Relaxed structures: ZrAl3

Hydrostatic pressure was applied to ZrAl3. The atoms and the lattice relaxed at each pressure.

ZrAl3 (I4/mmm), at 2.5 GPa, relaxed in r2SCAN (VASP):
{"group": "I4/mmm", "cell": {"a": 3.971, "c": 17.079}, "sites": [["Al", "4c", 0, 0.5, 0], ["Al", "4d", 0, 0.5, 0.25], ["Al", "4e", 0, 0, 0.3743], ["Zr", "4e", 0, 0, 0.1189]]}

ZrAl3 (I4/mmm), at 2.5 GPa, relaxed in LDA (SIESTA):
{"group": "I4/mmm", "cell": {"a": 3.928, "c": 16.924}, "sites": [["Al", "4c", 0, 0.5, 0], ["Al", "4d", 0, 0.5, 0.25], ["Al", "4e", 0, 0, 0.3743], ["Zr", "4e", 0, 0, 0.1187]]}

ZrAl3 (I4/mmm), at 5 GPa, relaxed in LDA (SIESTA):
{"group": "I4/mmm", "cell": {"a": 3.903, "c": 16.8}, "sites": [["Al", "4c", 0, 0.5, 0], ["Al", "4d", 0, 0.5, 0.25], ["Al", "4e", 0, 0, 0.3742], ["Zr", "4e", 0, 0, 0.1187]]}

ZrAl3 (I4/mmm), at 7.5 GPa, relaxed in r2SCAN (VASP):
{"group": "I4/mmm", "cell": {"a": 3.921, "c": 16.846}, "sites": [["Al", "4c", 0, 0.5, 0], ["Al", "4d", 0, 0.5, 0.25], ["Al", "4e", 0, 0, 0.374], ["Zr", "4e", 0, 0, 0.119]]}

ZrAl3 (I4/mmm), at 7.5 GPa, relaxed in LDA (SIESTA):
{"group": "I4/mmm", "cell": {"a": 3.879, "c": 16.685}, "sites": [["Al", "4c", 0, 0.5, 0], ["Al", "4d", 0, 0.5, 0.25], ["Al", "4e", 0, 0, 0.374], ["Zr", "4e", 0, 0, 0.1188]]}
